Relaxed structures: HfTe5

One point defect at a time was put into HfTe5: Te vacancy (next to 1 Hf and 5 Te); Hf vacancy. The perfect cell has 36 atoms. Its lattice was held, and the atoms relaxed.

A neutral Te vacancy (next to 1 Hf and 5 Te) in HfTe5 (Cmcm), 36-atom cell, spin-polarized, relaxed in r2SCAN+D3(BJ):
35
Lattice="-5.9944 7.3569 0 5.9944 7.3569 0 0 0 -13.686" pbc="T T T"
Te -2.199 4.137 -12.882
Te 0.201 11.494 -12.882
Te 1.998 4.219 -12.785
Te -0.015 1.018 -11.656
Te -1.984 8.375 -11.656
Te 1.998 8.358 -11.613
Hf -2.009 2.699 -10.285
Hf 1.998 2.67 -10.275
Te 0.001 4.866 -10.326
Hf 0.011 10.056 -10.285
Te -1.999 12.223 -10.326
Te 1.998 12.249 -10.334
Te -0.009 1.018 -8.903
Te -1.989 8.375 -8.903
Te 1.998 8.39 -8.865
Te -1.972 4.27 -7.753
Te 1.998 4.276 -7.79
Te -0.026 11.626 -7.753
Te 0.013 3.144 -5.945
Te -2.011 10.501 -5.945
Te 1.998 10.489 -5.888
Te -1.975 6.39 -4.751
Te -0.023 13.747 -4.751
Te 1.998 6.352 -4.745
Te 1.998 2.478 -3.481
Hf 1.998 12.089 -3.453
Hf -0.011 4.665 -3.398
Te 0.093 9.884 -3.365
Te 3.903 9.884 -3.365
Hf -1.987 12.022 -3.398
Te -2.019 6.304 -1.974
Te 1.998 6.315 -1.995
Te 0.021 13.661 -1.974
Te -0.101 3.095 -0.874
Te -1.897 10.452 -0.874

A neutral Te vacancy (next to 1 Hf and 5 Te) in HfTe5 (Cmcm), 36-atom cell, spin-polarized, relaxed in PBE+D3(BJ):
35
Lattice="-5.9439 7.152 0 5.9439 7.152 0 0 0 -13.5676" pbc="T T T"
Te -2.218 4.039 -12.813
Te 0.237 11.191 -12.813
Te 1.981 4.157 -12.686
Te -0.011 0.976 -11.583
Te -1.97 8.128 -11.583
Te 1.981 8.108 -11.539
Te -0.011 4.827 -10.254
Te 3.974 4.827 -10.254
Hf -1.992 2.645 -10.196
Hf 1.981 2.621 -10.183
Te -3.963 4.855 -10.238
Hf 0.011 9.797 -10.196
Te -0.01 0.986 -8.79
Te -1.972 8.138 -8.79
Te 1.981 8.15 -8.755
Te -1.954 4.219 -7.688
Te 1.981 4.216 -7.708
Te -0.028 11.371 -7.688
Te 0.01 3.007 -5.894
Te -1.991 10.158 -5.894
Te 1.981 10.153 -5.846
Te -1.969 6.222 -4.726
Te 1.981 6.185 -4.741
Te -0.012 13.374 -4.726
Hf -0.012 4.524 -3.368
Te -3.963 9.467 -3.435
Hf -1.969 11.676 -3.368
Hf 1.981 11.719 -3.385
Te 0.087 9.505 -3.341
Te 3.876 9.505 -3.341
Te -1.997 6.128 -1.899
Te 1.981 6.163 -1.949
Te 0.016 13.28 -1.899
Te -0.092 2.938 -0.876
Te -1.889 10.09 -0.876

A neutral Hf vacancy in HfTe5 (Cmcm), 36-atom cell, relaxed in r2SCAN+D3(BJ):
{"group": "Amm2", "cell": {"a": 13.686, "b": 11.989, "c": 14.714}, "sites": [["Hf", "2a", 0, 0, 0.6548], ["Hf", "4d", 0, 0.166, 0.1512], ["Hf", "4e", 0.5, 0.1639, 0.5197], ["Te", "2a", 0, 0, 0.0021], ["Te", "2b", 0.5, 0, 0.6704], ["Te", "4c", 0.1007, 0, 0.2638], ["Te", "4c", 0.1807, 0, 0.5462], ["Te", "4c", 0.3511, 0, 0.0922], ["Te", "4c", 0.4002, 0, 0.4007], ["Te", "4d", 0, 0.1659, 0.504], ["Te", "4e", 0.5, 0.1651, 0.1676], ["Te", "8f", 0.1007, 0.1679, 0.7659], ["Te", "8f", 0.1866, 0.1668, 0.0462], ["Te", "8f", 0.3141, 0.1674, 0.6244], ["Te", "8f", 0.4028, 0.1751, 0.905]]}

A neutral Hf vacancy in HfTe5 (Cmcm), 36-atom cell, relaxed in PBE+D3(BJ):
{"group": "Amm2", "cell": {"a": 13.568, "b": 11.888, "c": 14.304}, "sites": [["Hf", "2a", 0, 0, 0.652], ["Hf", "4d", 0, 0.1662, 0.1493], ["Hf", "4e", 0.5, 0.1631, 0.5213], ["Te", "2a", 0, 0, 0.9946], ["Te", "2b", 0.5, 0, 0.6779], ["Te", "4c", 0.1032, 0, 0.2638], ["Te", "4c", 0.1823, 0, 0.5419], ["Te", "4c", 0.3509, 0, 0.0966], ["Te", "4c", 0.3978, 0, 0.3995], ["Te", "4d", 0, 0.1665, 0.4962], ["Te", "4e", 0.5, 0.1669, 0.1756], ["Te", "8f", 0.1029, 0.1675, 0.7661], ["Te", "8f", 0.1866, 0.1665, 0.0423], ["Te", "8f", 0.3141, 0.1669, 0.6288], ["Te", "8f", 0.4009, 0.1726, 0.9056]]}
